Relaxed structures: Mg3HfTi2N6

In Mg3HfTi2N6, every Mg atom was replaced by Zn or Hg. Each began in the structure of Mg3HfTi2N6, and the atoms and the lattice relaxed within its symmetry.

Mg3HfTi2N6 (C2/m), relaxed in mBEEF (VASP):
{"group": "C2/m", "cell": {"a": 5.298, "b": 9.178, "c": 5.309, "beta": 109.37}, "sites": [["Hf", "2d", 0, 0.5, 0.5], ["Mg", "2a", 0, 0, 0], ["Mg", "4g", 0, 0.331, 0], ["N", "4i", 0.2363, 0, 0.7337], ["N", "8j", 0.248, 0.3293, 0.7318], ["Ti", "4h", 0, 0.1667, 0.5]]}

Zn3HfTi2N6 (C2/m), unstable to distortion according to a learned potential, relaxed in PBEsol (our DFT code):
{"group": "C2/m", "cell": {"a": 5.322, "b": 9.268, "c": 5.2, "beta": 108.78}, "sites": [["Hf", "2d", 0, 0.5, 0.5], ["N", "4i", 0.2291, 0, 0.732], ["N", "8j", 0.2446, 0.3279, 0.7293], ["Ti", "4h", 0, 0.1663, 0.5], ["Zn", "2a", 0, 0, 0], ["Zn", "4g", 0, 0.328, 0]]}

Zn3HfTi2N6 (C2/m), unstable to distortion according to a learned potential, relaxed in r2SCAN (our DFT code):
{"group": "C2/m", "cell": {"a": 5.339, "b": 9.301, "c": 5.239, "beta": 108.7}, "sites": [["Hf", "2d", 0, 0.5, 0.5], ["N", "4i", 0.229, 0, 0.7312], ["N", "8j", 0.2445, 0.3281, 0.729], ["Ti", "4h", 0, 0.1661, 0.5], ["Zn", "2a", 0, 0, 0], ["Zn", "4g", 0, 0.3271, 0]]}

Hg3HfTi2N6 (C2/m), relaxed in PBEsol (our DFT code) (doubtful: two programs disagree under PBEsol):
{"group": "C2/m", "cell": {"a": 5.511, "b": 9.547, "c": 6.397, "beta": 106.63}, "sites": [["Hf", "2d", 0, 0.5, 0.5], ["Hg", "2a", 0, 0, 0], ["Hg", "4g", 0, 0.3299, 0], ["N", "4i", 0.0972, 0, 0.33], ["N", "8j", 0.1168, 0.3271, 0.3301], ["Ti", "4h", 0, 0.1666, 0.5]]}

Hg3HfTi2N6 (C2/m), relaxed in r2SCAN (our DFT code) (doubtful: two programs disagree under PBEsol):
{"group": "C2/m", "cell": {"a": 5.55, "b": 9.614, "c": 6.426, "beta": 106.68}, "sites": [["Hf", "2d", 0, 0.5, 0.5], ["Hg", "2a", 0, 0, 0], ["Hg", "4g", 0, 0.3297, 0], ["N", "4i", 0.098, 0, 0.3306], ["N", "8j", 0.1166, 0.3273, 0.3307], ["Ti", "4h", 0, 0.1666, 0.5]]}

Hg3HfTi2N6 (C2/m), relaxed in mBEEF (VASP):
{"group": "C2/m", "cell": {"a": 5.557, "b": 9.633, "c": 6.427, "beta": 106.93}, "sites": [["Hf", "2d", 0, 0.5, 0.5], ["Hg", "2a", 0, 0, 0], ["Hg", "4g", 0, 0.33, 0], ["N", "4i", 0.0991, 0, 0.3322], ["N", "8j", 0.1153, 0.3281, 0.3321], ["Ti", "4h", 0, 0.167, 0.5]]}
